Crystal record: La3AgAu2O6 (C2/m)

This crystal was derived from La3AgCu2O6 (C2/m; itself made from LaCuO2 by substitution) by replacing Cu by Au.

How was it computed?
The geometry is from PBEsol (VASP, 520 eV cutoff) under symmetry constraints. Single-point runs followed with the hybrid PBEsol0 (VASP). Values from the machine-learned potential MACE-MPA-0 follow a separate relaxation.

Computing times, on virtual CPUs of a shared server
Method | k-points | One run
PBEsol (VASP) | 5×5×5 | 4.6 min on 4 CPUs
revTPSS (VASP) | 5×5×5 | 8.7 min on 8 CPUs
PBEsol0 (VASP) | 3×3×3 | 13 min on 16 CPUs
MACE-MPA-0 | n/a | under 1 s on 1 CPU
One run is the wall time to compute the 12-atom cell from scratch, at fixed geometry with those k-points, plus any analysis of its bands, orbitals and charges, which differs between methods.

The PBEsol0 k-mesh misses a band edge, which was reached by a step of 0.27 eV along the PBEsol bands.

Where are the atoms?
The crystal is monoclinic (C2/m). Its primitive cell in extended XYZ format, in Å:
12
Lattice="3.3144 -5.7414 -0.0022 3.3144 5.7414 -0.0022 -2.214 0 5.9627" pbc="T T T"
O 1.108 -1.922 3.969
O 3.307 -1.922 1.989
O 1.108 1.922 3.969
O 3.307 1.922 1.989
O 4.409 0 3.94
O 0.006 0 2.018
Au 3.314 -1.921 -0.002
Au 3.314 1.921 -0.002
Ag 0 0 0
La 2.207 3.846 2.979
La 2.207 -3.846 2.979
La 2.207 0 2.979

What does the calculation predict?
Property | Method and value
Band gap (eV) | PBEsol gives 2.57, PBEsol0 gives 4.46
Formation energy (eV/atom) | PBEsol gives −2.239, MACE-MPA-0 gives −2.361
Volume per atom (Å³) | PBEsol gives 18.91, MACE-MPA-0 gives 19.73
Bulk modulus (GPa) | MACE-MPA-0 gives 91

In PBEsol the gap is nearly direct; the valence edge is mainly O p and Au d; the conduction edge is mainly La d and Au p.

What is known of its stability?
At 0 K, MACE-MPA-0 finds no imaginary vibration at the zone centre.